Relaxed structures: YFeSi

Films of YFeSi with (100) faces were cut to different thicknesses. Each has the bulk's composition, and bare surfaces. The in-plane lattice was held at the bulk's, and all atoms relaxed.

YFeSi (P4/nmm), relaxed in PBEsol (Quantum ESPRESSO):
{"group": "P4/nmm", "origin": 2, "cell": {"a": 3.987, "c": 6.463}, "sites": [["Fe", "2a", 0.25, 0.75, 0], ["Si", "2c", 0.25, 0.25, 0.1778], ["Y", "2c", 0.25, 0.25, 0.6842]]}

The (100) surface of YFeSi (P4/nmm), 6.0 Å film, spin-polarized, relaxed in PBEsol (Quantum ESPRESSO):
9
Lattice="3.9875 0 0 0 6.4623 0 0 0 16.9873" pbc="T T F"
Y 1.994 1.917 6.402
Si 1.994 5.321 6.508
Fe 0 6.379 6.914
Fe 1.994 0.148 8.494
Si 0 1.518 8.494
Y 0 4.303 8.494
Fe 0 6.379 10.074
Si 1.994 5.321 10.48
Y 1.994 1.917 10.586

The (100) surface of YFeSi (P4/nmm), 6.0 Å film, spin-polarized, relaxed in r2SCAN (VASP) (doubtful):
9
Lattice="4.0383 0 0 0 6.4601 0 0 0 16.9873" pbc="T T F"
Y 2.019 2.085 6.467
Si 2.019 5.216 6.484
Fe 0 6.349 6.783
Fe 2.019 0.098 8.494
Si 0 1.49 8.494
Y 0 4.303 8.494
Fe 0 6.349 10.204
Y 2.019 2.085 10.52
Si 2.019 5.216 10.503

The (100) surface of YFeSi (P4/nmm), 8.0 Å film, spin-polarized, relaxed in PBEsol (Quantum ESPRESSO):
12
Lattice="3.9875 0 0 0 6.4623 0 0 0 18.981" pbc="T T F"
Y 1.994 1.832 6.453
Si 1.994 5.305 6.5
Fe 0 6.385 6.676
Y 0 4.344 8.442
Fe 1.994 0.04 8.512
Si 0 1.216 8.555
Si 1.994 5.247 10.426
Y 1.994 2.119 10.539
Fe 0 6.422 10.469
Fe 1.994 0.078 12.305
Si 0 1.157 12.481
Y 0 4.63 12.528

The (100) surface of YFeSi (P4/nmm), 10.0 Å film, spin-polarized, relaxed in PBEsol (Quantum ESPRESSO):
15
Lattice="3.9875 0 0 0 6.4623 0 0 0 20.9746" pbc="T T F"
Y 1.994 1.907 6.471
Si 1.994 5.267 6.517
Fe 0 6.369 6.719
Fe 1.994 0.075 8.482
Si 0 1.279 8.54
Y 0 4.388 8.498
Fe 0 0.07 10.487
Y 1.994 2.129 10.487
Si 1.994 5.358 10.487
Si 0 1.279 12.435
Fe 1.994 0.075 12.493
Y 0 4.388 12.476
Fe 0 6.369 14.256
Y 1.994 1.907 14.503
Si 1.994 5.267 14.458

The (100) surface of YFeSi (P4/nmm), 12.0 Å film, spin-polarized, relaxed in PBEsol (Quantum ESPRESSO):
18
Lattice="3.9875 0 0 0 6.4623 0 0 0 22.9683" pbc="T T F"
Y 1.994 1.882 6.482
Si 1.994 5.227 6.516
Fe 0 6.334 6.733
Fe 1.994 0.049 8.471
Y 0 4.343 8.495
Si 0 1.256 8.551
Fe 0 0.023 10.485
Y 1.994 2.058 10.526
Si 1.994 5.321 10.468
Y 0 4.404 12.443
Si 0 1.141 12.5
Fe 1.994 6.439 12.484
Si 1.994 5.206 14.417
Y 1.994 2.119 14.473
Fe 0 6.414 14.498
Fe 1.994 0.128 16.236
Si 0 1.235 16.453
Y 0 4.581 16.486
